Relaxed structures: WMoSe4

Sheets with different numbers of (001) layers were taken from layered WMoSe4, stacked as in the bulk. Indices refer to the conventional cell of the ordered crystal (Pm). On the hexagonal axes of the simpler crystal in which Mo and W aren't told apart, (001) is of the type {0001}. Each sheet stands free in vacuum, and its atoms and in-plane lattice relaxed.

WMoSe4 (Pm), relaxed in PBE+D3(BJ) (VASP):
{"group": "Pm", "cell": {"a": 5.691, "b": 3.285, "c": 6.63, "beta": 106.62}, "sites": [["Mo", "1a", 0.6677, 0, 0.0004], ["Se", "1a", 0.2459, 0, 0.7363], ["Se", "1a", 0.4217, 0, 0.2642], ["Se", "1b", 0.7451, 0.5, 0.7362], ["Se", "1b", 0.9211, 0.5, 0.2644], ["W", "1b", 0.1658, 0.5, 0.0005]]}

A sheet of WMoSe4 (Pm), 1 layer, relaxed in PBE+D3(BJ) (VASP):
6
Lattice="3.2856 0 0 0 5.6917 0 0 0 16.3529" pbc="T T F"
Se 0 1.899 6.495
Se 1.643 4.741 6.495
W 1.643 0.943 8.176
Mo 0 3.799 8.176
Se 0 1.899 9.857
Se 1.643 4.741 9.858

A sheet of WMoSe4 (Pm), 2 layers, relaxed in PBE+D3(BJ) (VASP):
12
Lattice="3.2851 0 0 0 5.6908 0 0 0 22.6966" pbc="T T F"
Se 0 1.899 6.477
Se 1.643 4.741 6.476
W 1.643 0.944 8.157
Mo 0 3.799 8.156
Se 0 1.9 9.837
Se 1.643 4.741 9.837
Se 1.643 0.947 12.86
Se 0 3.796 12.861
Mo 0 0.005 14.539
W 1.643 2.84 14.538
Se 1.643 0.947 16.221
Se 0 3.796 16.219

A sheet of WMoSe4 (Pm), 4 layers, relaxed in PBE+D3(BJ) (VASP):
24
Lattice="3.2849 0 0 0 5.6902 0 0 0 35.3839" pbc="T T F"
Se 0 1.901 6.433
Se 1.642 4.742 6.432
W 1.642 0.945 8.114
Mo 0 3.8 8.113
Se 0 1.901 9.793
Se 1.642 4.742 9.793
Se 1.642 0.948 12.821
Se 0 3.797 12.823
Mo 0 0.006 14.499
W 1.642 2.841 14.499
Se 1.642 0.948 16.179
Se 0 3.797 16.178
Se 0 0.003 19.207
Se 1.642 2.843 19.205
Mo 0 1.902 20.882
W 1.642 4.737 20.883
Se 0 0.003 22.562
Se 1.642 2.843 22.563
Se 0 1.898 25.592
Se 1.642 4.739 25.591
W 1.642 0.942 27.27
Mo 0 3.798 27.27
Se 0 1.898 28.951
Se 1.642 4.739 28.952
